Relaxed structures: InGa2AlSe4

One point defect at a time was put into InGa2AlSe4: Ga vacancy (site 4 of 4); Al-on-Se antisite (site 3 of 8); Ga-on-In antisite (next to 1 Ga and 3 Se). The perfect cell has 48 atoms. Its lattice was held, and the atoms relaxed.

InGa2AlSe4 (P3m1), relaxed in r2SCAN+D3(BJ):
{"group": "P3m1", "cell": {"a": 3.811, "c": 32.857}, "sites": [["Al", "1a", 0, 0, 0.5371], ["Al", "1b", "1/3", "2/3", 0.7065], ["Ga", "1a", 0, 0, 0.0372], ["Ga", "1a", 0, 0, 0.4615], ["Ga", "1a", 0, 0, 0.9631], ["Ga", "1c", "2/3", "1/3", 0.2064], ["In", "1b", "1/3", "2/3", 0.7874], ["In", "1c", "2/3", "1/3", 0.2858], ["Se", "1a", 0, 0, 0.1719], ["Se", "1a", 0, 0, 0.3278], ["Se", "1a", 0, 0, 0.6728], ["Se", "1a", 0, 0, 0.8296], ["Se", "1b", "1/3", "2/3", 0.4269], ["Se", "1b", "1/3", "2/3", 0.5707], ["Se", "1c", "2/3", "1/3", 0.0716], ["Se", "1c", "2/3", "1/3", 0.9288]]}

InGa2AlSe4 (P3m1), relaxed in rVV10:
{"group": "P3m1", "cell": {"a": 3.896, "c": 32.726}, "sites": [["Al", "1a", 0, 0, 0.4624], ["Al", "1b", "1/3", "2/3", 0.294], ["Ga", "1a", 0, 0, 0.0381], ["Ga", "1a", 0, 0, 0.5392], ["Ga", "1a", 0, 0, 0.9623], ["Ga", "1c", "2/3", "1/3", 0.7941], ["In", "1b", "1/3", "2/3", 0.2118], ["In", "1c", "2/3", "1/3", 0.7128], ["Se", "1a", 0, 0, 0.1688], ["Se", "1a", 0, 0, 0.3282], ["Se", "1a", 0, 0, 0.67], ["Se", "1a", 0, 0, 0.8297], ["Se", "1b", "1/3", "2/3", 0.4283], ["Se", "1b", "1/3", "2/3", 0.5748], ["Se", "1c", "2/3", "1/3", 0.0734], ["Se", "1c", "2/3", "1/3", 0.9269]]}

A neutral Ga vacancy (site 4 of 4) in InGa2AlSe4 (P3m1), 48-atom cell, relaxed in r2SCAN+D3(BJ):
47
Lattice="0 6.6011 0 -5.7167 3.3005 0 0 0 32.8571" pbc="T T T"
Ga -5.209 3.55 0.911
Ga -1.649 3.446 1.014
Ga -3.519 6.686 1.014
Se -1.509 1.171 2.003
Se -5.42 7.944 2.005
Se -3.463 4.559 2.298
Se -5.478 3.417 5.449
Se -1.662 3.413 5.456
Se -3.574 6.724 5.455
In -3.575 2.321 6.844
In -5.475 5.614 6.844
In -1.667 5.618 6.837
Al -3.586 2.318 9.508
Al -5.49 5.615 9.507
Al -1.68 5.617 9.503
Se -5.493 3.415 10.618
Se -1.68 3.417 10.615
Se -3.585 6.717 10.616
Se -0.056 2.183 14.122
Se -1.962 5.484 14.122
Se -3.867 8.784 14.122
Al -1.962 3.283 15.23
Al -3.868 6.584 15.23
Al -0.057 6.584 15.23
Ga -1.972 3.279 17.718
Ga -3.878 6.58 17.718
Ga -0.067 6.58 17.718
Se -0.067 2.179 18.857
Se -1.973 5.48 18.857
Se -3.878 8.78 18.857
Se -2.068 3.231 22.225
Se -3.978 6.54 22.226
Se -0.173 6.531 22.217
In -3.982 4.332 23.594
In -0.169 4.337 23.614
In -2.07 7.633 23.614
Ga -3.994 4.324 26.207
Ga -0.179 4.334 26.229
Ga -2.077 7.625 26.23
Se -2.089 3.23 27.35
Se -3.989 6.522 27.347
Se -0.171 6.532 27.366
Se -0.35 4.182 30.501
Se -2.234 7.444 30.502
Se -4.522 3.948 31.425
Ga -2.168 3.007 31.496
Ga -4.161 6.458 31.498

A neutral Ga vacancy (site 4 of 4) in InGa2AlSe4 (P3m1), 48-atom cell, relaxed in rVV10:
47
Lattice="0 6.7484 0 -5.8443 3.3742 0 0 0 32.7264" pbc="T T T"
Ga -5.332 3.621 0.976
Ga -1.68 3.518 1.062
Ga -3.595 6.835 1.063
Se -1.542 1.195 2.099
Se -5.538 8.117 2.099
Se -3.541 4.655 2.381
Se -5.59 3.497 5.377
Se -1.687 3.491 5.387
Se -3.644 6.88 5.386
In -3.645 2.378 6.796
In -5.586 5.741 6.796
In -1.694 5.747 6.786
Al -3.657 2.37 9.495
Al -5.603 5.74 9.496
Al -1.708 5.742 9.489
Se -5.607 3.491 10.621
Se -1.708 3.493 10.617
Se -3.656 6.867 10.618
Se -0.072 2.23 14.021
Se -2.02 5.604 14.021
Se -3.968 8.979 14.021
Al -2.021 3.355 15.141
Al -3.969 6.729 15.14
Al -0.073 6.729 15.14
Ga -2.033 3.351 17.662
Ga -3.981 6.725 17.662
Ga -0.085 6.725 17.662
Se -0.085 2.226 18.831
Se -2.033 5.6 18.83
Se -3.981 8.974 18.83
Se -2.114 3.305 22.048
Se -4.067 6.689 22.05
Se -0.176 6.679 22.038
In -4.072 4.43 23.439
In -0.172 4.437 23.459
In -2.116 7.806 23.46
Ga -4.083 4.423 26.106
Ga -0.182 4.434 26.127
Ga -2.123 7.797 26.128
Se -2.134 3.305 27.277
Se -4.076 6.671 27.275
Se -0.174 6.68 27.297
Se -0.341 4.295 30.345
Se -2.249 7.6 30.351
Se -4.635 4.022 31.281
Ga -2.208 3.081 31.357
Ga -4.237 6.594 31.359

A neutral Al-on-Se antisite (site 3 of 8) in InGa2AlSe4 (P3m1), 48-atom cell, spin-polarized, relaxed in r2SCAN+D3(BJ):
{"group": "P31m", "cell": {"a": 6.601, "c": 32.857}, "sites": [["Al", "1a", 0, 0, 0.9356], ["Al", "3c", 0, 0.3333, 0.5378], ["Al", "3c", 0, 0.6661, 0.709], ["Ga", "1a", 0, 0, 0.205], ["Ga", "2b", "1/3", "2/3", 0.205], ["Ga", "3c", 0, 0.3333, 0.4621], ["Ga", "3c", 0, 0.3402, 0.0346], ["Ga", "3c", 0, 0.3514, 0.96], ["In", "1a", 0, 0, 0.2845], ["In", "2b", "1/3", "2/3", 0.2845], ["In", "3c", 0, 0.6662, 0.79], ["Se", "1a", 0, 0, 0.0671], ["Se", "2b", "1/3", "2/3", 0.0705], ["Se", "2b", "1/3", "2/3", 0.9251], ["Se", "3c", 0, 0.3312, 0.8324], ["Se", "3c", 0, 0.333, 0.6754], ["Se", "3c", 0, 0.3332, 0.1705], ["Se", "3c", 0, 0.3334, 0.3266], ["Se", "3c", 0, 0.6667, 0.5715], ["Se", "3c", 0, 0.6667, 0.4276]]}

A neutral Al-on-Se antisite (site 3 of 8) in InGa2AlSe4 (P3m1), 48-atom cell, spin-polarized, relaxed in rVV10:
{"group": "P31m", "cell": {"a": 6.748, "c": 32.726}, "sites": [["Al", "1a", 0, 0, 0.9282], ["Al", "3c", 0, 0.334, 0.7081], ["Al", "3c", 0, 0.6667, 0.5383], ["Ga", "1a", 0, 0, 0.2048], ["Ga", "2b", "1/3", "2/3", 0.2049], ["Ga", "3c", 0, 0.6593, 0.9587], ["Ga", "3c", 0, 0.6646, 0.0355], ["Ga", "3c", 0, 0.6667, 0.4613], ["In", "1a", 0, 0, 0.2862], ["In", "2b", "1/3", "2/3", 0.2862], ["In", "3c", 0, 0.3337, 0.7906], ["Se", "1a", 0, 0, 0.0706], ["Se", "2b", "1/3", "2/3", 0.0717], ["Se", "2b", "1/3", "2/3", 0.9242], ["Se", "3c", 0, 0.3333, 0.4257], ["Se", "3c", 0, 0.3334, 0.5725], ["Se", "3c", 0, 0.6666, 0.1693], ["Se", "3c", 0, 0.6667, 0.3292], ["Se", "3c", 0, 0.667, 0.674], ["Se", "3c", 0, 0.6695, 0.8339]]}

A neutral Ga-on-In antisite (next to 1 Ga and 3 Se) in InGa2AlSe4 (P3m1), 48-atom cell, relaxed in r2SCAN+D3(BJ):
{"group": "P31m", "cell": {"a": 6.601, "c": 32.857}, "sites": [["Al", "3c", 0, 0.3332, 0.5358], ["Al", "3c", 0, 0.6667, 0.7065], ["Ga", "1a", 0, 0, 0.2117], ["Ga", "1a", 0, 0, 0.2872], ["Ga", "2b", "1/3", "2/3", 0.2065], ["Ga", "3c", 0, 0.3332, 0.4602], ["Ga", "3c", 0, 0.3334, 0.0382], ["Ga", "3c", 0, 0.3336, 0.9641], ["In", "2b", "1/3", "2/3", 0.2853], ["In", "3c", 0, 0.6667, 0.7875], ["Se", "1a", 0, 0, 0.0725], ["Se", "1a", 0, 0, 0.9299], ["Se", "2b", "1/3", "2/3", 0.0727], ["Se", "2b", "1/3", "2/3", 0.9298], ["Se", "3c", 0, 0.3165, 0.3251], ["Se", "3c", 0, 0.3267, 0.1737], ["Se", "3c", 0, 0.3333, 0.8296], ["Se", "3c", 0, 0.3333, 0.6728], ["Se", "3c", 0, 0.6664, 0.4255], ["Se", "3c", 0, 0.6666, 0.5693]]}

A neutral Ga-on-In antisite (next to 1 Ga and 3 Se) in InGa2AlSe4 (P3m1), 48-atom cell, relaxed in rVV10:
{"group": "P31m", "cell": {"a": 6.748, "c": 32.726}, "sites": [["Al", "3c", 0, 0.3333, 0.706], ["Al", "3c", 0, 0.6669, 0.5363], ["Ga", "1a", 0, 0, 0.2112], ["Ga", "1a", 0, 0, 0.2884], ["Ga", "2b", "1/3", "2/3", 0.2059], ["Ga", "3c", 0, 0.6665, 0.9629], ["Ga", "3c", 0, 0.6666, 0.0387], ["Ga", "3c", 0, 0.6667, 0.4595], ["In", "2b", "1/3", "2/3", 0.2866], ["In", "3c", 0, 0.3333, 0.7884], ["Se", "1a", 0, 0, 0.0741], ["Se", "1a", 0, 0, 0.9276], ["Se", "2b", "1/3", "2/3", 0.0742], ["Se", "2b", "1/3", "2/3", 0.9275], ["Se", "3c", 0, 0.3335, 0.5704], ["Se", "3c", 0, 0.3337, 0.4238], ["Se", "3c", 0, 0.6667, 0.6717], ["Se", "3c", 0, 0.6667, 0.8313], ["Se", "3c", 0, 0.6731, 0.1722], ["Se", "3c", 0, 0.6835, 0.3273]]}
